Pt2GeSn (Fdd2)

This crystal was built from Pt2GeSn (P21/m) by rearranging the Ge and Sn atoms into a pattern of space group Fdd2.

We optimised the atoms and lattice with plane-wave r2SCAN in our DFT code, keeping the symmetry. We then ran the hybrid HSE06 (our DFT code) on the result. For comparison we relaxed it with PBEsol (our DFT code).

Computing times, on virtual CPUs of a shared AMD EPYC server
Method | k-points | One run
r2SCAN (our DFT code) | 5×5×5 | 4 min on 1 CPU
r2SCAN (VASP) | 5×5×5 | not given
PBEsol (our DFT code) | 5×5×5 | 1.7 min on 1 CPU
r2SCAN+SOC (our DFT code) | 5×5×5 | 2.2 min on 6 CPUs
OFR2 (VASP) | 5×5×5 | not given
HSE06 (our DFT code) | 5×5×5 | 1.9 min on 12 CPUs
HSE12 (our DFT code) | 5×5×5 | 1.9 min on 12 CPUs
One run is the wall time to compute the 16-atom cell from scratch, at fixed geometry with those k-points, plus any analysis of its bands, orbitals and charges, which differs between methods.

HSE06 tends to make a metal's bands too wide and its moments too large, so a GGA is often nearer to measurement. The density of states is a broadened average over interpolated bands, and can be 20% or more from the value at the Fermi level itself. The k-mesh alone can make changes of about 3% in the density of states, so its trend here is hardly resolved.

The crystal is orthorhombic (Fdd2). Its primitive cell in fractional coordinates:
a, b, c = 6.719, 6.719, 7.975 Å; α, β, γ = 73.02°, 73.02°, 107.85°
Ge 0.7177 0.447 0.0837
Ge 0.7995 0.0288 0.9201
Ge 0.697 0.4677 0.5837
Ge 0.2788 0.5495 0.4201
Sn 0.1982 0.9677 0.0833
Sn 0.2796 0.5491 0.9205
Sn 0.2177 0.9482 0.5833
Sn 0.7991 0.0296 0.4205
Pt 0.7234 0.7234 0.2519
Pt 0.2725 0.2725 0.2519
Pt 0.7463 0.7399 0.7684
Pt 0.2565 0.2628 0.7354
Pt 0.5225 0.0225 0.7519
Pt 0.9734 0.4734 0.7519
Pt 0.9899 0.4963 0.2684
Pt 0.5128 0.0065 0.2354

Property | r2SCAN | HSE06 | PBEsol
Formation energy (eV/atom) | −0.507 | n/a | −0.516
Volume per atom (Å³) | 18.60 | n/a | 18.36
Bulk modulus (GPa) | n/a | n/a | 153
Density of states within 0.4 eV of E_F (states/eV per atom) | 0.38 | 0.32 | 0.40
Shear modulus (GPa) | n/a | n/a | 43

It has no band gap in r2SCAN. It has none in HSE06 or HSE12 either.

At 0 K, PBEsol finds no imaginary vibration at the zone centre. In r2SCAN another ordering, of space group Pmmn, lies 11 meV/atom lower.